Relaxed structures: InAl4P5

One point defect at a time was put into InAl4P5: P vacancy (site 2 of 3); In vacancy; Al-on-In antisite. The perfect cell has 50 atoms. Its lattice was held, and the atoms relaxed.

InAl4P5 (I-4m2), relaxed in PBEsol:
{"group": "I-4m2", "cell": {"a": 3.924, "c": 27.745}, "sites": [["Al", "4e", 0, 0, 0.1043], ["Al", "4e", 0, 0, 0.2985], ["In", "2b", 0, 0, 0.5], ["P", "2d", 0, 0.5, 0.75], ["P", "4f", 0, 0.5, 0.1529], ["P", "4f", 0, 0.5, 0.5566]]}

A neutral P vacancy (site 2 of 3) in InAl4P5 (I-4m2), 50-atom cell, spin-polarized, relaxed in r2SCAN:
49
Lattice="-7.8603 3.9301 0 -3.9301 -7.8603 0 1.9651 -5.8952 13.919" pbc="T T T"
In -5.86 -5.883 0.017
In -5.931 -1.977 0.017
In -1.971 -1.976 0.004
In -5.889 1.976 0.004
In -9.825 -1.965 0.128
P -7.839 -5.89 1.582
P -3.952 -1.97 1.582
P -7.86 1.965 1.582
P -3.976 -5.791 1.713
P -7.815 -2.07 1.713
Al -3.933 -7.846 2.91
Al -7.857 -0.014 2.91
Al -3.93 0 2.875
Al -7.756 -4.079 3.105
Al -4.035 -3.781 3.105
P -5.908 -7.867 4.24
P -5.882 0.007 4.24
P -9.828 -3.946 4.276
P -1.962 -3.915 4.276
Al -6.032 -5.803 5.422
Al -5.758 -2.058 5.422
Al -9.841 -5.903 5.624
Al -1.965 -5.895 5.602
Al -1.95 -1.957 5.624
P -4.015 -5.849 6.844
P -7.775 -2.012 6.844
P -7.866 -5.884 6.944
P -3.924 -1.976 6.944
P -3.93 -9.825 6.971
Al -7.86 -7.86 8.287
Al -3.957 -7.818 8.26
Al 0.027 -3.972 8.26
Al -7.849 -3.914 8.284
Al -3.941 -3.946 8.284
P -9.822 -7.864 9.647
P -5.898 -7.857 9.647
P -1.971 -7.837 9.626
P -1.959 -3.953 9.626
P -5.895 -3.93 9.665
Al -5.896 -9.832 10.997
Al -1.964 -9.818 10.997
Al -5.904 -5.899 11.021
Al -1.965 -5.895 11.014
Al -5.886 -1.961 11.021
P -3.93 -9.825 12.328
P -7.856 -9.791 12.369
P -7.865 -5.929 12.369
P -3.935 -5.901 12.351
P 0.005 -5.89 12.351

A neutral P vacancy (site 2 of 3) in InAl4P5 (I-4m2), 50-atom cell, spin-polarized, relaxed in PBEsol:
49
Lattice="-7.8476 3.9238 0 -3.9238 -7.8476 0 1.9619 -5.8857 13.8723" pbc="T T T"
In -5.846 -5.873 0.02
In -5.925 -1.974 0.02
In -1.97 -1.977 0.006
In -5.878 1.977 0.006
In -9.809 -1.962 0.145
P -7.822 -5.872 1.577
P -3.949 -1.975 1.577
P -7.848 1.962 1.572
P -3.974 -5.768 1.717
P -7.798 -2.079 1.717
Al -3.925 -7.832 2.896
Al -7.847 -0.016 2.896
Al -3.924 0 2.859
Al -7.711 -4.079 3.123
Al -4.061 -3.769 3.123
P -5.898 -7.85 4.224
P -5.874 0.003 4.224
P -9.804 -3.94 4.257
P -1.967 -3.907 4.257
Al -6.027 -5.767 5.372
Al -5.744 -2.081 5.372
Al -9.824 -5.894 5.605
Al -1.962 -5.886 5.583
Al -1.948 -1.954 5.605
P -4.02 -5.835 6.804
P -7.752 -2.013 6.804
P -3.924 -9.81 6.95
P -7.845 -5.871 6.914
P -3.926 -1.977 6.914
Al -3.954 -7.798 8.226
Al 0.031 -3.973 8.226
Al -7.848 -7.848 8.253
Al -7.836 -3.904 8.254
Al -3.936 -3.943 8.254
P -9.806 -7.851 9.614
P -5.89 -7.845 9.614
P -1.97 -7.822 9.59
P -5.886 -3.924 9.636
P -1.954 -3.95 9.59
Al -5.887 -9.819 10.961
Al -1.961 -9.8 10.961
Al -5.897 -5.89 10.99
Al -1.962 -5.886 10.982
Al -5.874 -1.957 10.99
P -7.841 -9.769 12.338
P -3.924 -9.809 12.292
P -7.854 -5.926 12.338
P -3.929 -5.891 12.319
P 0.005 -5.881 12.319

A neutral In vacancy in InAl4P5 (I-4m2), 50-atom cell, spin-polarized, relaxed in r2SCAN:
{"group": "I-4", "cell": {"a": 8.788, "c": 27.838}, "sites": [["Al", "4f", 0, 0.5, 0.0491], ["Al", "4f", 0, 0.5, 0.6475], ["Al", "8g", 0.097, 0.7983, 0.9518], ["Al", "8g", 0.097, 0.797, 0.1459], ["Al", "8g", 0.0989, 0.7996, 0.5489], ["Al", "8g", 0.0991, 0.7967, 0.3542], ["In", "8g", 0.1262, 0.8079, 0.7494], ["P", "2a", 0, 0, 0], ["P", "4e", 0, 0, 0.194], ["P", "4e", 0, 0, 0.4024], ["P", "8g", 0.0831, 0.3349, 0.3066], ["P", "8g", 0.0908, 0.292, 0.6946], ["P", "8g", 0.0996, 0.3004, 0.4995], ["P", "8g", 0.1013, 0.3009, 0.9018], ["P", "8g", 0.1024, 0.2963, 0.0961]]}

A neutral In vacancy in InAl4P5 (I-4m2), 50-atom cell, spin-polarized, relaxed in PBEsol:
{"group": "I-4", "cell": {"a": 8.774, "c": 27.745}, "sites": [["Al", "4f", 0, 0.5, 0.0494], ["Al", "4f", 0, 0.5, 0.6481], ["Al", "8g", 0.0959, 0.7978, 0.9516], ["Al", "8g", 0.0966, 0.7955, 0.1466], ["Al", "8g", 0.0981, 0.7953, 0.3536], ["Al", "8g", 0.0984, 0.7997, 0.5491], ["In", "8g", 0.1297, 0.809, 0.7491], ["P", "2a", 0, 0, 0], ["P", "4e", 0, 0, 0.1946], ["P", "4e", 0, 0, 0.4017], ["P", "8g", 0.0783, 0.3447, 0.3051], ["P", "8g", 0.0898, 0.2905, 0.6952], ["P", "8g", 0.0996, 0.3004, 0.4994], ["P", "8g", 0.1022, 0.301, 0.9012], ["P", "8g", 0.1027, 0.2955, 0.0962]]}

A neutral Al-on-In antisite in InAl4P5 (I-4m2), 50-atom cell, relaxed in r2SCAN:
{"group": "I-4", "cell": {"a": 8.788, "c": 27.838}, "sites": [["Al", "2c", 0, 0.5, 0.25], ["Al", "4f", 0, 0.5, 0.0484], ["Al", "4f", 0, 0.5, 0.6457], ["Al", "8g", 0.0988, 0.7974, 0.1466], ["Al", "8g", 0.0991, 0.7979, 0.3533], ["Al", "8g", 0.0992, 0.8002, 0.9511], ["Al", "8g", 0.0995, 0.8004, 0.5489], ["In", "8g", 0.1041, 0.8007, 0.75], ["P", "2a", 0, 0, 0], ["P", "4e", 0, 0, 0.1934], ["P", "4e", 0, 0, 0.4017], ["P", "8g", 0.0942, 0.3117, 0.3036], ["P", "8g", 0.0976, 0.2989, 0.6935], ["P", "8g", 0.1001, 0.2997, 0.5001], ["P", "8g", 0.1002, 0.3003, 0.0972], ["P", "8g", 0.1016, 0.2991, 0.9022]]}

A neutral Al-on-In antisite in InAl4P5 (I-4m2), 50-atom cell, relaxed in PBEsol:
{"group": "I-4", "cell": {"a": 8.774, "c": 27.745}, "sites": [["Al", "2c", 0, 0.5, 0.25], ["Al", "4f", 0, 0.5, 0.0485], ["Al", "4f", 0, 0.5, 0.6458], ["Al", "8g", 0.0989, 0.7974, 0.1467], ["Al", "8g", 0.0991, 0.7979, 0.3532], ["Al", "8g", 0.0992, 0.8001, 0.9511], ["Al", "8g", 0.0994, 0.8004, 0.549], ["In", "8g", 0.1042, 0.8007, 0.75], ["P", "2a", 0, 0, 0], ["P", "4e", 0, 0, 0.1936], ["P", "4e", 0, 0, 0.4017], ["P", "8g", 0.0943, 0.3115, 0.3035], ["P", "8g", 0.0975, 0.2988, 0.6937], ["P", "8g", 0.1002, 0.2997, 0.5001], ["P", "8g", 0.1003, 0.3002, 0.0973], ["P", "8g", 0.1016, 0.2991, 0.9022]]}
